Computed properties of GaSc7N8 (Pmm2)

This crystal was modelled from GaAl7N8 (Pmm2; itself made from AlN by substitution) by replacing Al by Sc.

How was it computed?
VASP relaxed the cell in PBEsol, with PBE PAW potentials (N, Sc_sv, Ga_d), a 520 eV cutoff, Gaussian smearing of 0.02 eV. A copy was also relaxed with the machine-learned potential SevenNet-0.

Computing times, on virtual CPUs of a shared server
Method | k-points | One run
PBEsol (VASP) | 7×4×3 | 3 min on 2 CPUs
SevenNet-0 | n/a | under 1 s on 1 CPU
One run is the wall time to compute the 16-atom cell from scratch, at fixed geometry with those k-points, plus any analysis of its bands, orbitals and charges, which differs between methods.

Where are the atoms?
The crystal is orthorhombic (Pmm2). Its primitive cell in extended XYZ format, in Å:
16
Lattice="0 0 -3.3972 0 6.8118 0 9.5968 0 0" pbc="T T T"
N 8.386 3.406 0
N 8.285 0 0
N 6.06 1.639 -1.699
N 6.06 5.173 -1.699
N 3.598 0 0
N 3.654 3.406 0
N 1.176 5.111 -1.699
N 1.176 1.701 -1.699
Sc 9.549 5.122 0
Sc 9.549 1.69 0
Sc 7.201 3.406 -1.699
Sc 4.846 1.667 0
Sc 4.846 5.145 0
Sc 2.392 0 -1.699
Sc 2.408 3.406 -1.699
Ga 7.185 0 -1.699

Sc has 4 N at 2.07 to 2.11 Å; Ga has 4 N at 1.99 to 2.02 Å.

What does the calculation predict?
Property | PBEsol | SevenNet-0
Band gap (eV) | 2.30 | n/a
Formation energy (eV/atom) | −1.556 | −1.514
Volume per atom (Å³) | 13.88 | 14.34
Bulk modulus (GPa) | n/a | 145
Harmonic-mean electron mass (m_e) | 1.847 | n/a
Harmonic-mean hole mass (m_e) | 2.28 | n/a

In PBEsol the gap is direct; the valence edge is mainly N p; the conduction edge is mainly Sc d.

What is known of its stability?
At 0 K, SevenNet-0 finds no imaginary vibration in a supercell of 32 atoms.